Computed properties of Hf2NbVN4 (C2/m)

The starting structure is that of HfN (Fm-3m), with 1/4 of the Hf replaced by Nb and 1/4 of the Hf replaced by V in one ordered arrangement.

The DFT code relaxed the cell in PBEsol, with the DFT code's soft PAW datasets, plane waves to 420 eV, Gaussian smearing of 0.1 eV. A copy was also relaxed with the machine-learned potential SevenNet-l3i5.

Computing times, on virtual CPUs of a shared Intel Xeon (Granite Rapids) server
Method | k-points | One run
PBEsol | 12×12×7 | 1.8 min on 6 CPUs
SevenNet-l3i5 | n/a | 1 s on 1 CPU
One run is the wall time to compute the 8-atom cell from scratch, at fixed geometry with those k-points, plus any analysis of its bands, orbitals and charges, which differs between methods.

A machine-learned potential finds that this structure, once disturbed, distorts and gains at least 8 meV per atom. The density of states is a broadened average over interpolated bands, and can be 20% or more from the value at the Fermi level itself. The spins were started parallel, and another order may lie lower. The k-mesh alone can make changes of about 3% in the density of states, so its trend here is hardly resolved.

The crystal is monoclinic (C2/m). Its primitive cell in fractional coordinates:
a, b, c = 5.315, 5.315, 5.394 Å; α, β, γ = 99.72°, 99.72°, 34.09°
N 0.8793 0.8793 0.1202
N 0.376 0.376 0.632
N 0.1207 0.1207 0.8798
N 0.624 0.624 0.368
V 0.5 0.5 0
Nb 0 0 0.5
Hf 0.7509 0.7509 0.7533
Hf 0.2491 0.2491 0.2467

Property | PBEsol | SevenNet-l3i5
Formation energy (eV/atom) | −1.499 | −1.381
Spin moment per atom (μB) | 0.05 | n/a
Volume per atom (Å³) | 10.51 | 10.85
Bulk modulus (GPa) | n/a | 246
Density of states at E_F (states/eV per atom) | 0.40 | n/a

It has no band gap in PBEsol.

At 0 K, SevenNet-l3i5 finds it unstable, with imaginary vibration in a supercell of 64 atoms (down to 52i cm⁻¹).